Ge2CSe6 (C222)

Ge2CSe6 was built from Si2CO6 (C222; itself made from SiO2 by substitution) by replacing Si by Ge, then replacing O by Se.

We optimised the atoms and lattice with plane-wave PBE in our DFT code, keeping the symmetry. For comparison we relaxed it with the machine-learned potential MACE-MPA-0.

Computing times, on virtual CPUs of a shared Intel Xeon (Granite Rapids) server
Method | k-points | One run
PBE (our DFT code) | 5×5×4 | 3.2 min on 1 CPU
r2SCAN (VASP) | 5×5×4 | not given
MACE-MPA-0 | n/a | under 1 s on 1 CPU
One run is the wall time to compute the 9-atom cell from scratch, at fixed geometry with those k-points, plus any analysis of its bands, orbitals and charges, which differs between methods.

A machine-learned potential finds that this structure, once disturbed, distorts and gains at least 51 meV per atom. The formation energy's elemental references include diamond-cubic C.

data_Ge2CSe6
_symmetry_space_group_name_H-M 'C222'
_symmetry_Int_Tables_number 21
_cell_length_a 6.501
_cell_length_b 12.329
_cell_length_c 6.966
_cell_angle_alpha 90
_cell_angle_beta 90
_cell_angle_gamma 90
loop_
_atom_site_label
_atom_site_fract_x
_atom_site_fract_y
_atom_site_fract_z
C1 0 0.5 0.5
Se1 0.2724 0.0713 0.6514
Se2 0 0.1479 0
Ge1 0.25 0.75 0.1834

Ge has 4 Se at 2.42 to 2.49 Å.

Property | Method and value
Formation energy (eV/atom) | PBE gives 0.288, MACE-MPA-0 gives 0.273
Volume per atom (Å³) | PBE gives 31.02, MACE-MPA-0 gives 32.88

It has no band gap in PBE. Local-orbital PBEsol+D3 in the program SIESTA disagrees on the formation energy, giving 0.434 eV/atom.

At 0 K, MACE-MPA-0 finds it unstable, with imaginary vibration at the zone centre (down to 35i cm⁻¹). In PBE it is unstable against its elements.